Relaxed structures: AgSbS

Hydrostatic pressure was applied to AgSbS. The atoms and the lattice relaxed at each pressure.

AgSbS (C2/m), relaxed in WC (Quantum ESPRESSO) (doubtful: it relaxed to a cell whose proportions differ from the given one's by over 8%):
{"group": "C2/m", "cell": {"a": 7.201, "b": 4.313, "c": 8.745, "beta": 90.93}, "sites": [["Ag", "4i", 0.187, 0, 0.0828], ["S", "4i", 0.0831, 0.5, 0.1893], ["Sb", "4i", 0.1768, 0, 0.5951]]}

AgSbS (C2/m), relaxed in SCAN+rVV10 (VASP):
{"group": "C2/m", "cell": {"a": 7.436, "b": 4.376, "c": 8.715, "beta": 91.56}, "sites": [["Ag", "4i", 0.189, 0, 0.0828], ["S", "4i", 0.0942, 0.5, 0.189], ["Sb", "4i", 0.1769, 0, 0.5927]]}

AgSbS (C2/m), relaxed in revTPSS (VASP):
{"group": "C2/m", "cell": {"a": 7.299, "b": 4.412, "c": 8.554, "beta": 91.13}, "sites": [["Ag", "4i", 0.1881, 0, 0.083], ["S", "4i", 0.0812, 0.5, 0.1884], ["Sb", "4i", 0.1782, 0, 0.5961]]}

AgSbS (C2/m), relaxed in HSEsol (our DFT code) (doubtful: this method may have relaxed the cell to another structure than the given one):
{"group": "C2/m", "cell": {"a": 7.531, "b": 4.278, "c": 8.783, "beta": 93.05}, "sites": [["Ag", "4i", 0.2352, 0.5, 0.8899], ["S", "4i", 0.1087, 0.5, 0.1811], ["Sb", "4i", 0.1801, 0, 0.5919]]}

AgSbS (C2/m), relaxed in LDA (CP2K) (doubtful: it relaxed to a cell whose proportions differ from the given one's by over 8%):
{"group": "C2/m", "cell": {"a": 7.146, "b": 4.259, "c": 8.719, "beta": 91.4}, "sites": [["Ag", "4i", 0.1844, 0, 0.081], ["S", "4i", 0.0784, 0.5, 0.1891], ["Sb", "4i", 0.1772, 0, 0.5944]]}

AgSbS (C2/m), at 1.5 GPa, relaxed in r2SCAN (our DFT code):
{"group": "C2/m", "cell": {"a": 7.402, "b": 4.385, "c": 8.649, "beta": 91.8}, "sites": [["Ag", "4i", 0.1884, 0, 0.0841], ["S", "4i", 0.0899, 0.5, 0.1896], ["Sb", "4i", 0.1793, 0, 0.5932]]}

AgSbS (C2/m), at 1.5 GPa, relaxed in PBEsol (our DFT code):
{"group": "C2/m", "cell": {"a": 7.062, "b": 4.298, "c": 8.656, "beta": 90.7}, "sites": [["Ag", "4i", 0.1885, 0, 0.0844], ["S", "4i", 0.0779, 0.5, 0.1893], ["Sb", "4i", 0.1765, 0, 0.5961]]}

AgSbS (C2/m), at 1.5 GPa, relaxed in SCAN+rVV10 (VASP):
{"group": "C2/m", "cell": {"a": 7.228, "b": 4.351, "c": 8.635, "beta": 91.1}, "sites": [["Ag", "4i", 0.1843, 0, 0.0837], ["S", "4i", 0.084, 0.5, 0.1909], ["Sb", "4i", 0.1764, 0, 0.5941]]}

AgSbS (C2/m), at 1.5 GPa, relaxed in revTPSS (VASP):
{"group": "C2/m", "cell": {"a": 7.139, "b": 4.398, "c": 8.479, "beta": 90.72}, "sites": [["Ag", "4i", 0.1877, 0, 0.0837], ["S", "4i", 0.0752, 0.5, 0.1892], ["Sb", "4i", 0.1775, 0, 0.5969]]}

AgSbS (C2/m), at 1.5 GPa, relaxed in HSE06 (our DFT code) (doubtful: this method may have relaxed the cell to another structure than the given one):
{"group": "C2/m", "cell": {"a": 7.55, "b": 4.32, "c": 8.795, "beta": 92.67}, "sites": [["Ag", "4i", 0.2401, 0.5, 0.8895], ["S", "4i", 0.1076, 0.5, 0.1839], ["Sb", "4i", 0.1798, 0, 0.5914]]}

AgSbS (C2/m), at 1.5 GPa, relaxed in HSEsol (our DFT code) (doubtful: this method may have relaxed the cell to another structure than the given one):
{"group": "C2/m", "cell": {"a": 7.339, "b": 4.297, "c": 8.629, "beta": 91.62}, "sites": [["Ag", "4i", 0.249, 0, 0.1071], ["S", "4i", 0.1003, 0.5, 0.1843], ["Sb", "4i", 0.1785, 0, 0.5933]]}

AgSbS (C2/m), at 3 GPa, relaxed in r2SCAN (our DFT code):
{"group": "C2/m", "cell": {"a": 7.218, "b": 4.369, "c": 8.6, "beta": 91.55}, "sites": [["Ag", "4i", 0.1902, 0, 0.0856], ["S", "4i", 0.0834, 0.5, 0.19], ["Sb", "4i", 0.179, 0, 0.5939]]}

AgSbS (C2/m), at 3 GPa, relaxed in SCAN+rVV10 (VASP):
{"group": "C2/m", "cell": {"a": 7.086, "b": 4.341, "c": 8.572, "beta": 90.89}, "sites": [["Ag", "4i", 0.1863, 0, 0.0855], ["S", "4i", 0.0786, 0.5, 0.1908], ["Sb", "4i", 0.1762, 0, 0.5948]]}

AgSbS (C2/m), at 3 GPa, relaxed in revTPSS (VASP):
{"group": "C2/m", "cell": {"a": 7.026, "b": 4.384, "c": 8.408, "beta": 90.36}, "sites": [["Ag", "4i", 0.1871, 0, 0.0841], ["S", "4i", 0.0708, 0.5, 0.1898], ["Sb", "4i", 0.1769, 0, 0.5976]]}

AgSbS (C2/m), at 3 GPa, relaxed in HSEsol (our DFT code):
{"group": "C2/m", "cell": {"a": 7.065, "b": 4.343, "c": 8.461, "beta": 90.75}, "sites": [["Ag", "4i", 0.1999, 0, 0.0918], ["S", "4i", 0.0823, 0.5, 0.1893], ["Sb", "4i", 0.1786, 0, 0.5953]]}

AgSbS (C2/m), at 4.5 GPa, relaxed in r2SCAN (our DFT code):
{"group": "C2/m", "cell": {"a": 7.097, "b": 4.354, "c": 8.54, "beta": 91.25}, "sites": [["Ag", "4i", 0.1896, 0, 0.0858], ["S", "4i", 0.0787, 0.5, 0.1906], ["Sb", "4i", 0.1786, 0, 0.5945]]}

AgSbS (C2/m), at 4.5 GPa, relaxed in PBEsol (our DFT code):
{"group": "C2/m", "cell": {"a": 6.823, "b": 4.29, "c": 8.529, "beta": 90.33}, "sites": [["Ag", "4i", 0.187, 0, 0.9151], ["S", "4i", 0.0689, 0.5, 0.8091], ["Sb", "4i", 0.1757, 0, 0.4024]]}

AgSbS (C2/m), at 4.5 GPa, relaxed in SCAN+rVV10 (VASP):
{"group": "C2/m", "cell": {"a": 6.989, "b": 4.324, "c": 8.518, "beta": 90.58}, "sites": [["Ag", "4i", 0.1872, 0, 0.0857], ["S", "4i", 0.0746, 0.5, 0.1918], ["Sb", "4i", 0.1756, 0, 0.5955]]}

AgSbS (C2/m), at 4.5 GPa, relaxed in revTPSS (VASP):
{"group": "C2/m", "cell": {"a": 6.914, "b": 4.38, "c": 8.347, "beta": 90.28}, "sites": [["Ag", "4i", 0.1856, 0, 0.916], ["S", "4i", 0.0675, 0.5, 0.8095], ["Sb", "4i", 0.1763, 0, 0.4019]]}

AgSbS (C2/m), at 4.5 GPa, relaxed in HSE06 (our DFT code):
{"group": "C2/m", "cell": {"a": 7.117, "b": 4.377, "c": 8.48, "beta": 90.59}, "sites": [["Ag", "4i", 0.202, 0, 0.0943], ["S", "4i", 0.0838, 0.5, 0.1907], ["Sb", "4i", 0.1786, 0, 0.5945]]}

AgSbS (C2/m), at 4.5 GPa, relaxed in HSEsol (our DFT code):
{"group": "C2/m", "cell": {"a": 6.972, "b": 4.33, "c": 8.394, "beta": 90.47}, "sites": [["Ag", "4i", 0.1962, 0, 0.0905], ["S", "4i", 0.0782, 0.5, 0.19], ["Sb", "4i", 0.1782, 0, 0.5958]]}

AgSbS (C2/m), at 6 GPa, relaxed in r2SCAN (our DFT code):
{"group": "C2/m", "cell": {"a": 7.002, "b": 4.341, "c": 8.482, "beta": 90.95}, "sites": [["Ag", "4i", 0.1887, 0, 0.0858], ["S", "4i", 0.075, 0.5, 0.1913], ["Sb", "4i", 0.1781, 0, 0.595]]}

AgSbS (C2/m), at 6 GPa, relaxed in PBEsol (our DFT code):
{"group": "C2/m", "cell": {"a": 6.744, "b": 4.287, "c": 8.463, "beta": 90.76}, "sites": [["Ag", "4i", 0.1859, 0, 0.9151], ["S", "4i", 0.0661, 0.5, 0.8084], ["Sb", "4i", 0.1753, 0, 0.402]]}

AgSbS (C2/m), at 6 GPa, relaxed in WC (Quantum ESPRESSO):
{"group": "C2/m", "cell": {"a": 6.753, "b": 4.282, "c": 8.49, "beta": 90.65}, "sites": [["Ag", "4i", 0.1853, 0, 0.9155], ["S", "4i", 0.0649, 0.5, 0.8078], ["Sb", "4i", 0.1755, 0, 0.4022]]}

AgSbS (C2/m), at 6 GPa, relaxed in SCAN+rVV10 (VASP):
{"group": "C2/m", "cell": {"a": 6.909, "b": 4.311, "c": 8.462, "beta": 90.32}, "sites": [["Ag", "4i", 0.1873, 0, 0.0858], ["S", "4i", 0.0709, 0.5, 0.1927], ["Sb", "4i", 0.1752, 0, 0.5959]]}

AgSbS (C2/m), at 6 GPa, relaxed in revTPSS (VASP):
{"group": "C2/m", "cell": {"a": 6.835, "b": 4.372, "c": 8.288, "beta": 90.69}, "sites": [["Ag", "4i", 0.1848, 0, 0.9159], ["S", "4i", 0.0648, 0.5, 0.8089], ["Sb", "4i", 0.1758, 0, 0.4015]]}

AgSbS (C2/m), at 6 GPa, relaxed in HSE06 (our DFT code):
{"group": "C2/m", "cell": {"a": 7.015, "b": 4.365, "c": 8.409, "beta": 90.31}, "sites": [["Ag", "4i", 0.1962, 0, 0.0922], ["S", "4i", 0.0791, 0.5, 0.1913], ["Sb", "4i", 0.1782, 0, 0.5952]]}

AgSbS (C2/m), at 6 GPa, relaxed in HSEsol (our DFT code):
{"group": "C2/m", "cell": {"a": 6.895, "b": 4.319, "c": 8.334, "beta": 90.19}, "sites": [["Ag", "4i", 0.1938, 0, 0.0898], ["S", "4i", 0.0751, 0.5, 0.1906], ["Sb", "4i", 0.1778, 0, 0.5963]]}

AgSbS (C2/m), at 6 GPa, relaxed in LDA (CP2K):
{"group": "C2/m", "cell": {"a": 6.762, "b": 4.187, "c": 8.544, "beta": 90.65}, "sites": [["Ag", "4i", 0.1839, 0, 0.0831], ["S", "4i", 0.0599, 0.5, 0.1921], ["Sb", "4i", 0.1766, 0, 0.5963]]}
